Relaxed structures: LiLaHfTiO6

Hydrostatic pressure was applied to LiLaHfTiO6. The atoms and the lattice relaxed at each pressure.

LiLaHfTiO6 (F-43m), unstable to distortion according to a learned potential, relaxed in PBE (VASP):
{"group": "F-43m", "cell": {"a": 7.982}, "sites": [["Hf", "4a", 0, 0, 0], ["La", "4c", 0.25, 0.25, 0.25], ["Li", "4d", 0.25, 0.25, 0.75], ["O", "24f", 0, 0, 0.2562], ["Ti", "4b", 0, 0, 0.5]]}

LiLaHfTiO6 (F-43m), at 2.5 GPa, relaxed in PBE (VASP):
{"group": "F-43m", "cell": {"a": 7.945}, "sites": [["Hf", "4a", 0, 0, 0], ["La", "4c", 0.25, 0.25, 0.25], ["Li", "4d", 0.25, 0.25, 0.75], ["O", "24f", 0, 0, 0.2563], ["Ti", "4b", 0, 0, 0.5]]}

LiLaHfTiO6 (F-43m), at 2.5 GPa, relaxed in r2SCAN (VASP):
{"group": "F-43m", "cell": {"a": 7.898}, "sites": [["Hf", "4a", 0, 0, 0], ["La", "4c", 0.25, 0.25, 0.25], ["Li", "4d", 0.25, 0.25, 0.75], ["O", "24f", 0, 0, 0.2561], ["Ti", "4b", 0, 0, 0.5]]}

LiLaHfTiO6 (F-43m), at 5 GPa, relaxed in PBE (VASP):
{"group": "F-43m", "cell": {"a": 7.911}, "sites": [["Hf", "4a", 0, 0, 0], ["La", "4c", 0.25, 0.25, 0.25], ["Li", "4d", 0.25, 0.25, 0.75], ["O", "24f", 0, 0, 0.2563], ["Ti", "4b", 0, 0, 0.5]]}

LiLaHfTiO6 (F-43m), at 5 GPa, relaxed in r2SCAN (VASP):
{"group": "F-43m", "cell": {"a": 7.867}, "sites": [["Hf", "4a", 0, 0, 0], ["La", "4c", 0.25, 0.25, 0.25], ["Li", "4d", 0.25, 0.25, 0.75], ["O", "24f", 0, 0, 0.2561], ["Ti", "4b", 0, 0, 0.5]]}

LiLaHfTiO6 (F-43m), at 10 GPa, relaxed in PBE (VASP):
{"group": "F-43m", "cell": {"a": 7.848}, "sites": [["Hf", "4a", 0, 0, 0], ["La", "4c", 0.25, 0.25, 0.25], ["Li", "4d", 0.25, 0.25, 0.75], ["O", "24f", 0, 0, 0.2564], ["Ti", "4b", 0, 0, 0.5]]}

LiLaHfTiO6 (F-43m), at 10 GPa, relaxed in r2SCAN (VASP):
{"group": "F-43m", "cell": {"a": 7.809}, "sites": [["Hf", "4a", 0, 0, 0], ["La", "4c", 0.25, 0.25, 0.25], ["Li", "4d", 0.25, 0.25, 0.75], ["O", "24f", 0, 0, 0.2562], ["Ti", "4b", 0, 0, 0.5]]}
